Relaxed structures: CoPt2NiSi4

In CoPt2NiSi4, every Pt atom was replaced by Ge, Ru or Ir. Each began in the structure of CoPt2NiSi4, and the atoms and the lattice relaxed within its symmetry.

CoPt2NiSi4 (Pm), relaxed in PBE (Quantum ESPRESSO):
{"group": "Pm", "cell": {"a": 5.317, "b": 3.476, "c": 5.897, "beta": 90.54}, "sites": [["Co", "1b", 0.495, 0.5, 0.694], ["Ni", "1a", 0.5048, 0, 0.3085], ["Pt", "1a", 0.0003, 0, 0.1999], ["Pt", "1b", 0.9973, 0.5, 0.8015], ["Si", "1a", 0.2066, 0, 0.583], ["Si", "1a", 0.6586, 0, 0.9123], ["Si", "1b", 0.3405, 0.5, 0.0783], ["Si", "1b", 0.7969, 0.5, 0.4224]]}

CoIr2NiSi4 (Pm), relaxed in PBE (Quantum ESPRESSO):
{"group": "Pm", "cell": {"a": 5.306, "b": 3.318, "c": 6.084, "beta": 90.06}, "sites": [["Co", "1b", 0.495, 0.5, 0.7053], ["Ir", "1a", 0.0017, 0, 0.2017], ["Ir", "1b", 0.9966, 0.5, 0.7978], ["Ni", "1a", 0.5044, 0, 0.3003], ["Si", "1a", 0.1935, 0, 0.5697], ["Si", "1a", 0.6741, 0, 0.9197], ["Si", "1b", 0.3251, 0.5, 0.0704], ["Si", "1b", 0.8096, 0.5, 0.4352]]}

CoGe2NiSi4 (Pm), held on the lattice of CoPt2NiSi4, relaxed in PBE (Quantum ESPRESSO):
{"group": "Pm", "cell": {"a": 5.316, "b": 3.476, "c": 5.896, "beta": 90.54}, "sites": [["Co", "1b", 0.5592, 0.5, 0.7153], ["Ge", "1a", 0.0054, 0, 0.2293], ["Ge", "1b", 0.9902, 0.5, 0.7637], ["Ni", "1a", 0.4429, 0, 0.2892], ["Si", "1a", 0.278, 0, 0.6367], ["Si", "1a", 0.6561, 0, 0.9419], ["Si", "1b", 0.3417, 0.5, 0.0531], ["Si", "1b", 0.7264, 0.5, 0.3707]]}
